Relaxed structures: Au4Ag5In

Films of Au4Ag5In with (100) faces were cut to different thicknesses. Each has the bulk's composition, and bare surfaces. Indices refer to the conventional cell of the ordered crystal (C2/m). The in-plane lattice was held at the bulk's, and all atoms relaxed.

Au4Ag5In (C2/m), relaxed in PBEsol:
{"group": "C2/m", "cell": {"a": 14.738, "b": 4.105, "c": 5.782, "beta": 101.04}, "sites": [["Ag", "2a", 0, 0, 0], ["Ag", "4i", 0.1018, 0.5, 0.2906], ["Ag", "4i", 0.2015, 0, 0.0979], ["Au", "4i", 0.0999, 0.5, 0.7976], ["Au", "4i", 0.2, 0, 0.596], ["In", "2c", 0, 0, 0.5]]}

Au4Ag5In (C2/m), relaxed in r2SCAN+D3(BJ)-ATM:
{"group": "C2/m", "cell": {"a": 14.851, "b": 4.155, "c": 5.821, "beta": 102.21}, "sites": [["Ag", "2a", 0, 0, 0], ["Ag", "4i", 0.1024, 0.5, 0.2889], ["Ag", "4i", 0.2018, 0, 0.097], ["Au", "4i", 0.0989, 0.5, 0.7957], ["Au", "4i", 0.1993, 0, 0.5944], ["In", "2c", 0, 0, 0.5]]}

The (100) surface of Au4Ag5In (C2/m), 7.2 Å film, relaxed in r2SCAN:
10
Lattice="4.1726 0 0 0 5.8453 0 0 0 18.825" pbc="T T F"
Ag 2.086 1.554 6.547
Au 2.086 4.469 6.644
Ag 0 3.013 7.824
Au 0 0.164 7.936
Ag 2.086 1.7 9.412
In 2.086 4.623 9.412
Au 0 3.236 10.889
Ag 0 0.387 11
Au 2.086 4.776 12.181
Ag 2.086 1.846 12.278

The (100) surface of Au4Ag5In (C2/m), 7.2 Å film, relaxed in PBEsol:
10
Lattice="4.105 0 0 0 5.7804 0 0 0 18.825" pbc="T T F"
Ag 2.053 1.594 6.574
Au 2.053 4.476 6.665
Au 0 0.198 7.936
Ag 0 3.023 7.872
Ag 2.053 1.681 9.412
In 2.053 4.571 9.412
Au 0 3.165 10.889
Ag 0 0.34 10.953
Au 2.053 4.667 12.16
Ag 2.053 1.769 12.251

The (100) surface of Au4Ag5In (C2/m), 7.2 Å film, relaxed in r2SCAN+D3(BJ)-ATM:
10
Lattice="4.1556 0 0 0 5.8214 0 0 0 18.825" pbc="T T F"
Ag 2.078 1.557 6.551
Au 2.078 4.459 6.646
Ag 0 3.009 7.84
Au 0 0.168 7.943
Ag 2.078 1.693 9.412
In 2.078 4.604 9.412
Au 0 3.218 10.882
Ag 0 0.378 10.985
Au 2.078 4.748 12.179
Ag 2.078 1.829 12.274

The (100) surface of Au4Ag5In (C2/m), 14.5 Å film, relaxed in r2SCAN:
20
Lattice="4.1726 0 0 0 5.8453 0 0 0 26.0538" pbc="T T F"
Ag 2.086 1.661 6.502
Au 2.086 4.586 6.651
Au 0 0.26 7.843
Ag 0 3.105 7.782
Ag 2.086 1.799 9.382
In 2.086 4.72 9.449
Ag 0 0.416 10.831
Au 0 3.291 10.804
Ag 2.086 1.838 12.322
Au 2.086 4.762 12.34
Au 0 0.339 13.714
Ag 0 3.262 13.732
Au 2.086 1.809 15.249
Ag 2.086 4.684 15.223
In 0 0.381 16.605
Ag 0 3.301 16.672
Au 2.086 4.84 18.211
Ag 2.086 1.996 18.272
Au 0 0.514 19.403
Ag 0 3.44 19.552

The (100) surface of Au4Ag5In (C2/m), 14.5 Å film, relaxed in PBEsol:
20
Lattice="4.105 0 0 0 5.7804 0 0 0 26.0538" pbc="T T F"
Ag 2.053 1.692 6.555
Au 2.053 4.583 6.679
Ag 0 3.119 7.849
Au 0 0.294 7.884
Ag 2.053 1.79 9.41
In 2.053 4.674 9.464
Ag 0 0.401 10.841
Au 0 3.25 10.841
Ag 2.053 1.811 12.321
Au 2.053 4.706 12.345
Au 0 0.338 13.709
Ag 0 3.232 13.732
Au 2.053 1.794 15.213
Ag 2.053 4.643 15.213
In 0 0.369 16.59
Ag 0 3.253 16.644
Ag 2.053 1.924 18.205
Au 2.053 4.749 18.17
Au 0 0.46 19.375
Ag 0 3.351 19.499

The (100) surface of Au4Ag5In (C2/m), 14.5 Å film, relaxed in r2SCAN+D3(BJ)-ATM:
20
Lattice="4.1556 0 0 0 5.8214 0 0 0 26.0538" pbc="T T F"
Ag 2.078 1.656 6.521
Au 2.078 4.567 6.66
Ag 0 3.095 7.813
Au 0 0.257 7.869
Ag 2.078 1.788 9.398
In 2.078 4.696 9.457
Ag 0 0.408 10.84
Au 0 3.275 10.816
Ag 2.078 1.829 12.323
Au 2.078 4.742 12.34
Au 0 0.338 13.714
Ag 0 3.25 13.731
Au 2.078 1.805 15.237
Ag 2.078 4.671 15.214
In 0 0.383 16.597
Ag 0 3.292 16.655
Ag 2.078 1.984 18.24
Au 2.078 4.822 18.184
Au 0 0.512 19.394
Ag 0 3.424 19.533

The (100) surface of Au4Ag5In (C2/m), 21.7 Å film, relaxed in r2SCAN:
30
Lattice="4.1726 0 0 0 5.8453 0 0 0 33.2826" pbc="T T F"
Ag 2.086 1.641 6.476
Au 2.086 4.567 6.626
Ag 0 3.089 7.746
Au 0 0.239 7.833
Ag 2.086 1.781 9.344
In 2.086 4.707 9.421
Au 0 3.286 10.746
Ag 0 0.416 10.828
Ag 2.086 1.866 12.282
Au 2.086 4.789 12.305
Au 0 0.373 13.723
Ag 0 3.306 13.685
Au 2.086 1.873 15.172
Ag 2.086 4.752 15.174
In 0 0.478 16.641
Ag 0 3.4 16.641
Ag 2.086 2.049 18.108
Au 2.086 4.927 18.11
Au 0 0.582 19.56
Ag 0 3.494 19.598
Au 2.086 2.011 20.978
Ag 2.086 4.934 21
Ag 0 0.539 22.455
Au 0 3.514 22.537
In 2.086 2.093 23.862
Ag 2.086 5.019 23.939
Au 0 0.716 25.45
Ag 0 3.712 25.537
Au 2.086 2.233 26.656
Ag 2.086 5.159 26.807

The (100) surface of Au4Ag5In (C2/m), 21.7 Å film, relaxed in PBEsol:
30
Lattice="4.105 0 0 0 5.7804 0 0 0 33.2826" pbc="T T F"
Ag 2.053 1.692 6.552
Au 2.053 4.582 6.68
Ag 0 3.12 7.839
Au 0 0.292 7.892
Ag 2.053 1.789 9.398
In 2.053 4.679 9.462
Au 0 3.26 10.815
Ag 0 0.415 10.856
Ag 2.053 1.846 12.31
Au 2.053 4.737 12.335
Au 0 0.38 13.731
Ag 0 3.281 13.717
Au 2.053 1.863 15.173
Ag 2.053 4.717 15.19
In 0 0.472 16.641
Ag 0 3.362 16.641
Ag 2.053 2.008 18.093
Au 2.053 4.862 18.109
Au 0 0.565 19.552
Ag 0 3.444 19.566
Au 2.053 1.988 20.948
Ag 2.053 4.879 20.973
Ag 0 0.529 22.426
Au 0 3.465 22.468
In 2.053 2.046 23.821
Ag 2.053 4.936 23.885
Au 0 0.652 25.391
Ag 0 3.605 25.444
Au 2.053 2.143 26.603
Ag 2.053 5.033 26.731

The (100) surface of Au4Ag5In (C2/m), 21.7 Å film, relaxed in r2SCAN+D3(BJ)-ATM:
30
Lattice="4.1556 0 0 0 5.8214 0 0 0 33.2826" pbc="T T F"
Ag 2.078 1.618 6.51
Au 2.078 4.531 6.651
Ag 0 3.061 7.793
Au 0 0.219 7.873
Ag 2.078 1.757 9.377
In 2.078 4.67 9.444
Au 0 3.256 10.777
Ag 0 0.395 10.85
Ag 2.078 1.843 12.3
Au 2.078 4.754 12.321
Au 0 0.363 13.734
Ag 0 3.284 13.701
Au 2.078 1.862 15.179
Ag 2.078 4.731 15.182
In 0 0.476 16.641
Ag 0 3.386 16.641
Ag 2.078 2.041 18.101
Au 2.078 4.911 18.103
Au 0 0.588 19.548
Ag 0 3.489 19.581
Au 2.078 2.018 20.961
Ag 2.078 4.929 20.982
Ag 0 0.556 22.432
Au 0 3.516 22.505
In 2.078 2.103 23.838
Ag 2.078 5.016 23.906
Au 0 0.732 25.409
Ag 0 3.711 25.49
Au 2.078 2.242 26.631
Ag 2.078 5.155 26.773
